Relaxed structures: SnSi4C3Ge2

One point defect at a time was put into SnSi4C3Ge2: C vacancy (site 2 of 3); Ge vacancy (4-fold site). The perfect cell has 30 atoms. Its lattice was held, and the atoms relaxed.

A neutral C vacancy (site 2 of 3) in SnSi4C3Ge2 (P3m1), 30-atom cell, relaxed in r2SCAN (VASP):
{"group": "P31m", "cell": {"a": 6.042, "c": 14.61}, "sites": [["C", "2b", "1/3", "2/3", 0.8671], ["C", "3c", 0, 0.3299, 0.4699], ["C", "3c", 0, 0.4131, 0.035], ["Ge", "1a", 0, 0, 0.2235], ["Ge", "2b", "1/3", "2/3", 0.2392], ["Ge", "3c", 0, 0.6657, 0.6733], ["Si", "1a", 0, 0, 0.9043], ["Si", "2b", "1/3", "2/3", 0.9979], ["Si", "3c", 0, 0.331, 0.5974], ["Si", "3c", 0, 0.3461, 0.1556], ["Si", "3c", 0, 0.6321, 0.8376], ["Sn", "1a", 0, 0, 0.4092], ["Sn", "2b", "1/3", "2/3", 0.4169]]}

A neutral C vacancy (site 2 of 3) in SnSi4C3Ge2 (P3m1), 30-atom cell, relaxed in PBE (VASP):
{"group": "P31m", "cell": {"a": 6.068, "c": 14.75}, "sites": [["C", "2b", "1/3", "2/3", 0.8672], ["C", "3c", 0, 0.3297, 0.4703], ["C", "3c", 0, 0.4148, 0.0343], ["Ge", "1a", 0, 0, 0.2229], ["Ge", "2b", "1/3", "2/3", 0.239], ["Ge", "3c", 0, 0.6653, 0.6742], ["Si", "1a", 0, 0, 0.9057], ["Si", "2b", "1/3", "2/3", 0.9975], ["Si", "3c", 0, 0.3306, 0.5971], ["Si", "3c", 0, 0.3469, 0.1542], ["Si", "3c", 0, 0.6324, 0.8384], ["Sn", "1a", 0, 0, 0.4093], ["Sn", "2b", "1/3", "2/3", 0.4174]]}

A neutral Ge vacancy (4-fold site) in SnSi4C3Ge2 (P3m1), 30-atom cell, relaxed in r2SCAN (VASP):
{"group": "P31m", "cell": {"a": 6.042, "c": 14.61}, "sites": [["C", "3c", 0, 0.341, 0.8629], ["C", "3c", 0, 0.6688, 0.0313], ["C", "3c", 0, 0.6729, 0.4704], ["Ge", "2b", "1/3", "2/3", 0.6619], ["Ge", "3c", 0, 0.3348, 0.2359], ["Si", "1a", 0, 0, 0.8098], ["Si", "2b", "1/3", "2/3", 0.8258], ["Si", "3c", 0, 0.3302, 0.9904], ["Si", "3c", 0, 0.6679, 0.1609], ["Si", "3c", 0, 0.7399, 0.5978], ["Sn", "3c", 0, 0.3374, 0.4163]]}

A neutral Ge vacancy (4-fold site) in SnSi4C3Ge2 (P3m1), 30-atom cell, relaxed in PBE (VASP):
{"group": "P31m", "cell": {"a": 6.068, "c": 14.75}, "sites": [["C", "3c", 0, 0.3405, 0.8627], ["C", "3c", 0, 0.6687, 0.0301], ["C", "3c", 0, 0.673, 0.4718], ["Ge", "2b", "1/3", "2/3", 0.6621], ["Ge", "3c", 0, 0.3349, 0.2361], ["Si", "1a", 0, 0, 0.809], ["Si", "2b", "1/3", "2/3", 0.8261], ["Si", "3c", 0, 0.33, 0.9896], ["Si", "3c", 0, 0.6681, 0.1589], ["Si", "3c", 0, 0.7444, 0.5988], ["Sn", "3c", 0, 0.3376, 0.4179]]}
